Relaxed structures: GeSi3

Films of GeSi3 with (11-20) faces were cut to different thicknesses. Hydrogen caps every broken bond. Indices refer to the conventional cell of the ordered crystal (R3m). On the cubic axes of the simpler crystal in which Si and Ge aren't told apart, (11-20) is of the type {110}. The in-plane lattice was held at the bulk's, and all atoms relaxed.

GeSi3 (R3m), relaxed in r2SCAN+rVV10:
{"group": "R3m", "cell": {"a": 3.878, "c": 18.985}, "sites": [["Ge", "3a", 0, 0, 0.75], ["Si", "3a", 0, 0, 0.25], ["Si", "3a", 0, 0, 0.3737], ["Si", "3a", 0, 0, 0.8763]]}

The (11-20) surface of GeSi3 (R3m), 3.9 Å film, hydrogen-capped, relaxed in r2SCAN:
16
Lattice="6.7261 0.0003 0 -2.2447 6.3442 0 0 0 17.4784" pbc="T T F"
H 0.41 2.125 6.544
H 4.068 1.902 6.585
H -0.442 5.05 6.561
H 2.65 5.223 6.576
Ge 1.127 1.586 7.79
Si 3.367 2.399 7.806
Si 3.373 4.744 7.792
Si -1.157 5.552 7.77
Si 4.496 1.572 9.686
Si -0.035 2.38 9.708
Ge 0.005 4.758 9.688
Si 2.245 5.571 9.673
H 0.68 1.878 10.917
H 3.772 2.051 10.902
H 2.946 5.074 10.893
H -0.712 5.297 10.934

The (11-20) surface of GeSi3 (R3m), 3.9 Å film, hydrogen-capped, relaxed in r2SCAN+rVV10:
16
Lattice="6.7127 0.0003 0 -2.2402 6.3316 0 0 0 17.4784" pbc="T T F"
H 0.401 2.128 6.548
H 4.068 1.89 6.586
H -0.433 5.036 6.56
H 2.636 5.217 6.576
Ge 1.123 1.584 7.79
Si 3.363 2.392 7.804
Si 3.365 4.735 7.789
Si -1.152 5.54 7.766
Si 4.485 1.57 9.69
Si -0.032 2.374 9.712
Ge 0.003 4.75 9.689
Si 2.243 5.557 9.675
H 0.688 1.871 10.919
H 3.756 2.051 10.902
H 2.948 5.056 10.892
H -0.719 5.294 10.931

The (11-20) surface of GeSi3 (R3m), 7.8 Å film, hydrogen-capped, relaxed in r2SCAN:
24
Lattice="6.7261 0.0003 0 -2.2447 6.3442 0 0 0 21.3584" pbc="T T F"
H 0.422 2.129 6.522
H -0.454 5.034 6.547
H 4.087 1.913 6.598
H 2.635 5.221 6.596
Ge 1.131 1.583 7.771
Si 3.372 2.398 7.817
Si 3.369 4.747 7.81
Si -1.157 5.549 7.759
Si 4.486 1.583 9.721
Si -0.024 2.372 9.706
Ge -0.008 4.763 9.701
Si 2.259 5.562 9.718
Si 3.381 2.39 11.64
Si 3.364 4.755 11.637
Ge 1.114 1.591 11.657
Si -1.147 5.544 11.653
Si 4.491 1.575 13.549
Si 2.25 5.571 13.541
Si -0.035 2.377 13.6
Ge 0.009 4.755 13.587
H 0.668 1.862 14.812
H 3.758 2.049 14.762
H 2.964 5.085 14.76
H -0.7 5.301 14.837

The (11-20) surface of GeSi3 (R3m), 7.8 Å film, hydrogen-capped, relaxed in r2SCAN+rVV10:
24
Lattice="6.7127 0.0003 0 -2.2402 6.3316 0 0 0 21.3584" pbc="T T F"
H 0.414 2.131 6.526
H -0.444 5.02 6.548
H 4.086 1.902 6.6
H 2.621 5.216 6.598
Ge 1.127 1.581 7.773
Si 3.367 2.392 7.817
Si 3.36 4.739 7.808
Si -1.153 5.537 7.758
Si 4.477 1.58 9.722
Si -0.024 2.367 9.708
Ge -0.009 4.755 9.702
Si 2.255 5.55 9.719
Si 3.375 2.385 11.64
Si 3.356 4.745 11.636
Ge 1.111 1.589 11.657
Si -1.144 5.533 11.651
Si 2.247 5.558 13.542
Si 4.48 1.573 13.55
Si -0.033 2.371 13.601
Ge 0.007 4.747 13.586
H 0.676 1.854 14.81
H 3.742 2.05 14.761
H 2.966 5.068 14.758
H -0.707 5.297 14.832

The (11-20) surface of GeSi3 (R3m), 11.6 Å film, hydrogen-capped, relaxed in r2SCAN:
32
Lattice="6.7261 0.0003 0 -2.2447 6.3442 0 0 0 25.2383" pbc="T T F"
H 0.433 2.13 6.507
H -0.464 5.031 6.534
H 4.095 1.916 6.608
H 2.627 5.218 6.607
Si -1.158 5.549 7.75
Ge 1.133 1.582 7.761
Si 3.373 2.398 7.824
Si 3.368 4.747 7.817
Si 4.488 1.583 9.728
Si -0.024 2.372 9.693
Ge -0.007 4.762 9.69
Si 2.258 5.562 9.726
Ge 1.118 1.589 11.644
Si -1.147 5.544 11.641
Si 3.385 2.389 11.654
Si 3.361 4.757 11.652
Si 4.483 1.585 13.586
Si -0.025 2.372 13.597
Ge -0.005 4.761 13.595
Si 2.263 5.561 13.585
Ge 1.115 1.59 15.548
Si 3.38 2.39 15.512
Si 3.365 4.755 15.51
Si -1.147 5.545 15.545
Si 4.49 1.575 17.421
Si 2.251 5.57 17.414
Si -0.036 2.377 17.489
Ge 0.01 4.754 17.478
H 3.75 2.046 18.631
H 2.973 5.088 18.63
H 0.658 1.859 18.704
H -0.689 5.302 18.731

The (11-20) surface of GeSi3 (R3m), 11.6 Å film, hydrogen-capped, relaxed in r2SCAN+rVV10:
32
Lattice="6.7127 0.0003 0 -2.2402 6.3316 0 0 0 25.2383" pbc="T T F"
H 0.424 2.132 6.514
H -0.454 5.016 6.539
H 4.095 1.905 6.613
H 2.613 5.213 6.611
Ge 1.129 1.58 7.765
Si 3.368 2.392 7.826
Si 3.359 4.739 7.819
Si -1.154 5.537 7.752
Si 4.478 1.58 9.732
Si -0.023 2.368 9.698
Ge -0.008 4.753 9.694
Si 2.254 5.55 9.73
Ge 1.116 1.587 11.646
Si -1.145 5.533 11.643
Si 3.378 2.384 11.655
Si 3.354 4.748 11.653
Si 4.474 1.582 13.585
Si -0.025 2.367 13.596
Ge -0.005 4.752 13.593
Si 2.258 5.55 13.583
Ge 1.112 1.587 15.544
Si 3.374 2.385 15.508
Si 3.358 4.746 15.506
Si -1.144 5.534 15.54
Si 4.479 1.573 17.419
Si 2.248 5.557 17.412
Si -0.034 2.371 17.486
Ge 0.009 4.746 17.473
H 3.733 2.047 18.627
H 2.974 5.071 18.626
H 0.666 1.85 18.699
H -0.696 5.298 18.724

The (11-20) surface of GeSi3 (R3m), 15.5 Å film, hydrogen-capped, relaxed in r2SCAN:
40
Lattice="6.7261 0.0003 0 -2.2447 6.3442 0 0 0 29.1183" pbc="T T F"
H 0.438 2.131 6.499
H -0.469 5.029 6.526
H 4.1 1.917 6.612
H 2.623 5.217 6.612
Si -1.159 5.549 7.744
Ge 1.133 1.582 7.754
Si 3.374 2.398 7.827
Si 3.368 4.747 7.82
Si 4.488 1.583 9.731
Si -0.024 2.372 9.687
Ge -0.007 4.761 9.684
Si 2.258 5.562 9.73
Ge 1.119 1.589 11.636
Si -1.148 5.544 11.634
Si 3.386 2.389 11.659
Si 3.361 4.757 11.657
Si 4.485 1.585 13.593
Si -0.025 2.372 13.586
Ge -0.004 4.76 13.584
Si 2.262 5.561 13.592
Ge 1.119 1.588 15.534
Si 3.385 2.389 15.526
Si 3.362 4.757 15.526
Si -1.147 5.544 15.533
Si 4.483 1.585 17.461
Si -0.025 2.372 17.484
Ge -0.003 4.761 17.483
Si 2.263 5.561 17.46
Ge 1.115 1.589 19.435
Si 3.38 2.39 19.388
Si 3.366 4.755 19.387
Si -1.146 5.544 19.432
Si 4.49 1.575 21.298
Si 2.251 5.57 21.292
Si -0.036 2.376 21.374
Ge 0.011 4.754 21.364
H 3.745 2.045 22.506
H 2.978 5.089 22.506
H 0.654 1.857 22.592
H -0.684 5.303 22.62

The (11-20) surface of GeSi3 (R3m), 15.5 Å film, hydrogen-capped, relaxed in PBEsol:
40
Lattice="6.7157 0 0 -2.2415 6.3353 0 0 0 29.1183" pbc="T T F"
H 0.428 2.141 6.495
H -0.46 5.01 6.523
H 4.109 1.91 6.618
H 2.603 5.213 6.617
Si -1.158 5.54 7.749
Ge 1.13 1.581 7.758
Si 3.37 2.394 7.839
Si 3.361 4.74 7.832
Si 4.481 1.58 9.742
Si -0.024 2.368 9.691
Ge -0.008 4.755 9.689
Si 2.255 5.554 9.741
Ge 1.118 1.587 11.638
Si -1.148 5.536 11.637
Si 3.382 2.386 11.665
Si 3.355 4.749 11.663
Si 4.478 1.582 13.595
Si -0.026 2.368 13.586
Ge -0.004 4.753 13.585
Si 2.26 5.553 13.594
Ge 1.117 1.586 15.533
Si 3.38 2.386 15.524
Si 3.357 4.75 15.523
Si -1.147 5.536 15.532
Si 4.476 1.582 17.455
Si -0.027 2.368 17.482
Ge -0.003 4.754 17.48
Si 2.261 5.553 17.453
Ge 1.112 1.588 19.43
Si 3.376 2.386 19.378
Si 3.36 4.747 19.376
Si -1.145 5.536 19.427
Si 4.482 1.573 21.286
Si 2.249 5.561 21.279
Si -0.037 2.373 21.37
Ge 0.009 4.749 21.36
H 3.723 2.046 22.501
H 2.989 5.078 22.501
H 0.66 1.842 22.595
H -0.692 5.309 22.623

The (11-20) surface of GeSi3 (R3m), 15.5 Å film, hydrogen-capped, relaxed in r2SCAN+rVV10:
40
Lattice="6.7127 0.0003 0 -2.2402 6.3316 0 0 0 29.1183" pbc="T T F"
H 0.43 2.133 6.509
H -0.459 5.014 6.535
H 4.099 1.907 6.621
H 2.609 5.212 6.62
Ge 1.129 1.58 7.762
Si 3.369 2.391 7.833
Si 3.359 4.739 7.825
Si -1.154 5.536 7.75
Si 4.479 1.58 9.739
Si -0.023 2.367 9.695
Ge -0.008 4.753 9.691
Si 2.254 5.55 9.737
Ge 1.117 1.586 11.641
Si -1.145 5.533 11.639
Si 3.379 2.384 11.664
Si 3.354 4.748 11.662
Si 4.476 1.582 13.595
Si -0.025 2.368 13.588
Ge -0.004 4.751 13.585
Si 2.257 5.55 13.593
Ge 1.116 1.585 15.533
Si 3.377 2.384 15.525
Si 3.355 4.748 15.524
Si -1.145 5.534 15.531
Si 4.474 1.582 17.456
Si -0.025 2.367 17.479
Ge -0.003 4.752 17.477
Si 2.259 5.55 17.454
Ge 1.112 1.587 19.427
Si 3.374 2.384 19.381
Si 3.358 4.745 19.379
Si -1.143 5.533 19.423
Si 4.479 1.573 21.293
Si 2.249 5.557 21.286
Si -0.034 2.371 21.368
Ge 0.009 4.746 21.356
H 3.729 2.046 22.498
H 2.979 5.072 22.498
H 0.661 1.848 22.583
H -0.691 5.299 22.609
